Computed properties of ZrNiGe2 (P4/nmm)

This crystal was derived from ZrCoGe2 (P4/nmm) by replacing Co by Ni.

The DFT code relaxed the cell in r2SCAN, with the DFT code's soft PAW datasets, plane waves to 500 eV, Gaussian smearing of 0.1 eV. A copy was also relaxed with the hybrid HSE06 and PBEsol.

Computing times, on virtual CPUs of a shared AMD EPYC server
Method | k-points | One run
r2SCAN | 10×10×4 | 75 s on 1 CPU
PBEsol | 10×10×4 | 43 s on 1 CPU
r2SCAN+rVV10 | 10×10×4 | 42 s on 1 CPU
HSE06 | 8×8×3 | 79 s on 4 CPUs
One run is the wall time to compute the 8-atom cell from scratch, at fixed geometry with those k-points, plus any analysis of its bands, orbitals and charges, which differs between methods.

The properties listed below are for a state with no moment on Ni. The resistivity is only the part that phonons cause in a perfect, ordered crystal, by the Boltzmann equation with harmonic phonons and no thermal expansion. In tests, half of 74 compounds measured 1.1 to 2 times r2SCAN's value, or 1.2 to 2.1 times PBEsol's, in part from their defects. A quarter measured more, carbides often several times as much, and a few about a third less than was computed. The mean over directions is the inverse of the mean conductivity, and is near a polycrystal's value. HSE06 tends to make a metal's bands too wide and its moments too large, so a GGA is often nearer to measurement.

The crystal is tetragonal, P4/nmm (No. 129, origin choice 1), with a = 3.796 Å, c = 8.975 Å. Its sites are Ni 2a (0, 0, 0); Ge 2b (0, 0, 1/2), 2c (0, 1/2, 0.157); Zr 2c (1/2, 0, 0.257).

Formation energy (eV/atom): r2SCAN gives −0.594, HSE06 gives −0.619, PBEsol gives −0.663
Volume per atom (Å³): r2SCAN gives 16.16, HSE06 gives 16.07, PBEsol gives 15.77
Resistivity from phonons at 300 K (mean over directions), in μΩ cm: r2SCAN gives 28.5, PBEsol gives 25.7
Bulk modulus (GPa): HSE06 gives 127, PBEsol gives 134

It has no band gap in r2SCAN, and the states at the Fermi level are mainly Ni d and Zr d. It has none in HSE06 either.

At 0 K, r2SCAN finds no imaginary vibration in a supercell of 256 atoms.